LaPt2Li2 (I4/mmm)

This crystal was modelled from LaAu2Zn2 (I4/mmm) by replacing Zn by Li, then replacing Au by Pt.

How was it computed?
Structure relaxed by r2SCAN in our DFT code. Relaxed separately: the hybrid HSE06 (our DFT code), PBEsol (our DFT code) and the machine-learned potential PET-MAD-S 1.6.

Computing times, on virtual CPUs of a shared AMD EPYC server
Method | k-points | One run
r2SCAN (our DFT code) | 10×10×10 | 35 s on 1 CPU
PBEsol (our DFT code) | 10×10×10 | 22 s on 1 CPU
r2SCAN+SOC (our DFT code) | 10×10×10 | 67 s on 1 CPU
OFR2 (VASP) | 10×10×10 | not given
HSE06 (our DFT code) | 8×8×8 | 43 s on 4 CPUs
PET-MAD-S 1.6 | n/a | under 1 s on 1 CPU
One run is the wall time to compute the 5-atom cell from scratch, at fixed geometry with those k-points, plus any analysis of its bands, orbitals and charges, which differs between methods.

HSE06 tends to make a metal's bands too wide and its moments too large, so a GGA is often nearer to measurement. The density of states is a broadened average over interpolated bands, and can be 20% or more from the value at the Fermi level itself.

Where are the atoms?
The crystal is tetragonal (I4/mmm). Its primitive cell in JSON:
{"lattice_angstrom": [[0.0, -3.8972, 0.0], [-3.8972, 0.0, 0.0], [1.9486, -1.9486, -6.3332]], "species": ["Li", "Li", "La", "Pt", "Pt"], "fractional": [[0.75, 0.75, 0.5], [0.25, 0.25, 0.5], [0.0, 0.0, 0.0], [0.3909, 0.6091, 0.2182], [0.6091, 0.3909, 0.7818]]}

What is known of its stability?
At 0 K, PBEsol finds no imaginary vibration at the zone centre.

What does the calculation predict?
Property | r2SCAN | HSE06 | PBEsol | PET-MAD-S 1.6
Formation energy (eV/atom) | −0.821 | −0.841 | −0.693 | −0.823
Volume per atom (Å³) | 19.24 | 19.26 | 18.70 | 19.32
Bulk modulus (GPa) | 65 | 63 | 67 | 61
Density of states at E_F (states/eV per atom) | 0.32 | 0.28 | 0.32 | n/a
Shear modulus (GPa) | 24 | 23 | 24 | 26
Debye temperature from elasticity (K) | 198 | 196 | 200 | 206
Highest phonon at Γ (cm⁻¹) | n/a | 392 | 405 | 401

It has no band gap in r2SCAN. It has none in HSE06 either.